Relaxed structures: Bi4Sb2Te9

A uniaxial stress strained Bi4Sb2Te9 along [010]. Positive strain is tensile. Indices refer to the conventional cell of the ordered crystal (C2/m). On the hexagonal axes of the simpler crystal in which Sb and Bi aren't told apart, [010] is of the type <11-20>. The atoms and the rest of the lattice relaxed, so that the only stress is the imposed one.

Bi4Sb2Te9 (C2/m), -1.5% uniaxial strain along [010], relaxed in PBE+D3(BJ) (VASP):
{"group": "C2/m", "cell": {"a": 20.382, "b": 4.282, "c": 14.347, "beta": 128.26}, "sites": [["Bi", "4i", 0.0344, 0.5, 0.368], ["Bi", "4i", 0.1353, 0, 0.9667], ["Sb", "4i", 0.1995, 0, 0.6991], ["Te", "2c", 0, 0, 0.5], ["Te", "4i", 0.0541, 0, 0.2349], ["Te", "4i", 0.1162, 0.5, 0.101], ["Te", "4i", 0.1665, 0.5, 0.8286], ["Te", "4i", 0.2228, 0.5, 0.575]]}

Bi4Sb2Te9 (C2/m), -3% uniaxial strain along [010], relaxed in PBE+D3(BJ) (VASP):
{"group": "C2/m", "cell": {"a": 20.493, "b": 4.217, "c": 14.486, "beta": 128.64}, "sites": [["Bi", "4i", 0.0343, 0.5, 0.3679], ["Bi", "4i", 0.1354, 0, 0.9668], ["Sb", "4i", 0.1992, 0, 0.6991], ["Te", "2c", 0, 0, 0.5], ["Te", "4i", 0.0541, 0, 0.235], ["Te", "4i", 0.1163, 0.5, 0.101], ["Te", "4i", 0.1665, 0.5, 0.8288], ["Te", "4i", 0.2226, 0.5, 0.5752]]}

Bi4Sb2Te9 (C2/m), -4.5% uniaxial strain along [010], relaxed in PBE+D3(BJ) (VASP):
{"group": "C2/m", "cell": {"a": 20.589, "b": 4.152, "c": 14.626, "beta": 128.99}, "sites": [["Bi", "4i", 0.0341, 0.5, 0.3678], ["Bi", "4i", 0.1355, 0, 0.9669], ["Sb", "4i", 0.1991, 0, 0.6991], ["Te", "2c", 0, 0, 0.5], ["Te", "4i", 0.0541, 0, 0.2351], ["Te", "4i", 0.1163, 0.5, 0.101], ["Te", "4i", 0.1665, 0.5, 0.8289], ["Te", "4i", 0.2226, 0.5, 0.5754]]}

Bi4Sb2Te9 (C2/m), -4.5% uniaxial strain along [010], other dimensions held, relaxed in PBE+D3(BJ) (VASP):
{"group": "C2/m", "cell": {"a": 20.283, "b": 4.152, "c": 14.207, "beta": 127.91}, "sites": [["Bi", "4i", 0.0345, 0.5, 0.3662], ["Bi", "4i", 0.1364, 0, 0.9687], ["Sb", "4i", 0.1989, 0, 0.6962], ["Te", "2c", 0, 0, 0.5], ["Te", "4i", 0.0535, 0, 0.2296], ["Te", "4i", 0.117, 0.5, 0.1054], ["Te", "4i", 0.1663, 0.5, 0.8276], ["Te", "4i", 0.2233, 0.5, 0.5704]]}
